Relaxed structures: HfO2

The amount of N in strained HfO2 was varied, by putting it in place of one O atom in cells of 24, 12 and 6 atoms. In each cell the atoms and the lattice normal to the strained plane relaxed.

HfO2 (P42/nmc), under -2% of biaxial strain in the (001) plane, relaxed in PBEsol (VASP):
{"group": "P4_2/nmc", "origin": 2, "cell": {"a": 3.481, "c": 5.18}, "sites": [["Hf", "2b", 0.25, 0.75, 0.75], ["O", "4d", 0.25, 0.25, 0.0455]]}

N substituting for O in HfO2 (P42/nmc), under -2% of biaxial strain in the (001) plane, 6.25% N, spin-polarized, relaxed in PBEsol (VASP):
24
Lattice="0 6.9622 0 -6.9622 0 0 3.4811 3.4811 5.2147" pbc="T T T"
Hf -3.481 0.002 0.003
Hf -3.481 3.479 0.003
O -5.228 3.499 1.073
O -1.734 3.499 1.073
O -5.228 6.945 1.073
O -1.734 6.945 1.073
O -3.481 1.741 1.544
N 0 1.741 1.504
O -3.481 5.222 1.531
O 0 5.222 1.553
Hf -1.734 5.222 2.599
Hf 1.734 5.222 2.599
Hf -1.746 8.703 2.625
Hf 1.746 8.703 2.625
O -1.735 3.484 3.681
O 1.735 3.484 3.681
O -1.735 6.959 3.681
O 1.735 6.959 3.681
O -3.481 5.222 4.085
O 0 5.222 4.158
O -3.481 8.703 4.169
O 0 8.703 4.178
Hf -3.481 3.506 5.191
Hf -3.481 6.937 5.191

N substituting for O in HfO2 (P42/nmc), under -2% of biaxial strain in the (001) plane, 12.5% N, spin-polarized, relaxed in PBEsol (VASP):
12
Lattice="-3.4811 3.4811 0 -3.4811 -3.4811 0 3.4811 0 5.2078" pbc="T T T"
O -5.222 0 1.108
O -1.741 0 1.108
N -3.481 -1.741 1.453
O -3.481 1.741 1.514
Hf -1.729 -1.741 2.623
Hf -1.752 1.741 2.623
O -1.741 0 3.711
O 1.741 0 3.711
O 0 -1.741 4.077
O 0 1.741 4.134
Hf 0 -3.47 5.196
Hf 0 -0.011 5.196

N substituting for O in HfO2 (P42/nmc), under -2% of biaxial strain in the (001) plane, 25% N, spin-polarized, relaxed in PBEsol (VASP):
6
Lattice="3.4811 0 0 0 3.4811 0 0 0 5.1898" pbc="T T T"
O 1.741 0 1.236
N 0 1.741 1.341
Hf 1.741 1.741 2.636
O 1.741 0 3.833
O 0 1.741 3.948
Hf 0 0 5.17
